Computed properties of Nb2AsP (R3m)

Nb2AsP was modelled from Hf2AsP (R3m) by replacing Hf by Nb.

The geometry is from PBEsol (420 eV cutoff) under symmetry constraints. Values from the machine-learned potential MACE-MPA-0 follow a separate relaxation.

Computing times, on virtual CPUs of a shared AMD EPYC server
Method | k-points | One run
PBEsol | 13×13×13 | 63 s on 1 CPU
r2SCAN | 13×13×13 | 94 s on 1 CPU
HSE06 | 11×11×11 | 52 s on 8 CPUs
HSE12s | 11×11×11 | 56 s on 8 CPUs
MACE-MPA-0 | n/a | under 1 s on 1 CPU
PBEsol+DMFT (w2dynamics) | 14×14×14 | not given
One run is the wall time to compute the 4-atom cell from scratch, at fixed geometry with those k-points, plus any analysis of its bands, orbitals and charges, which differs between methods. DMFT's k-points and times are for primitive cells, which can have fewer atoms, and one run covers its bands and all the iterations of its loop.

A machine-learned potential finds that this structure, once disturbed, distorts and gains at least 17 meV per atom. The formation energy's elemental references include orthorhombic P. The plasma energy is the unscreened one, from the bands' slopes on the Fermi surface, which was sampled on a fine grid of its own, and not on the k-mesh. It is not the plasmon's energy, which is shifted by transitions between bands. Among metals that have been measured, Drude fits to optical data mostly come within 10% of such values for simple and noble metals. They are up to about 40% lower for transition metals and their compounds, and lower still for strongly correlated ones. The mean over directions is a root mean square. The product ρλ of resistivity and mean free path follows from the Fermi surface alone, which was sampled on a fine grid of its own, and not on the k-mesh. It assumes one mean free path λ for all electrons, and gives neither ρ nor λ by itself. The smaller it is, the less resistivity a thin film's or wire's surfaces add. As a guide to real films it is rough: among metals that have been measured, fits to resistivity against thickness match it for some, and are larger for most, at times tenfold. The mean over directions is a harmonic one, and can be far from the value in any one direction: here the values in the basal plane and along c differ by a factor of up to 1.7.

Trigonal, R3m (No. 160, hexagonal axes), with a = 3.509 Å, c = 18.711 Å
P 3a (0, 0, 0.5912)
As 3a (0, 0, 0.4252)
Nb 3a (0, 0, 0.0005), 3a (0, 0, 0.1838)

At 0 K, PBEsol finds no imaginary vibration at the zone centre.

Method | Formation energy (eV/atom) | Volume per atom (Å³) | Drude plasma energy (mean over directions), in eV | Resistivity times mean free path, ρλ (mean over directions), in 10⁻¹⁶ Ω m²
PBEsol | −0.718 | 16.63 | 5.44 | 8.6
MACE-MPA-0 | −0.706 | 16.42 | n/a | n/a

It has no band gap in PBEsol, and the states at the Fermi level are mainly Nb d. It has none in HSE06 or HSE12s either. Dynamical mean-field theory (PBEsol+DMFT in w2dynamics; U = 3 eV and J = 0.48 eV on Nb d; a static U of 2 eV on As p and 2 eV on P p) describes the paramagnet at 600 K. Such results depend on U and J, and some true Mott insulators stay metals. The paramagnet is a Fermi liquid. It has a mass enhancement of 1.1 and no large unscreened d moment.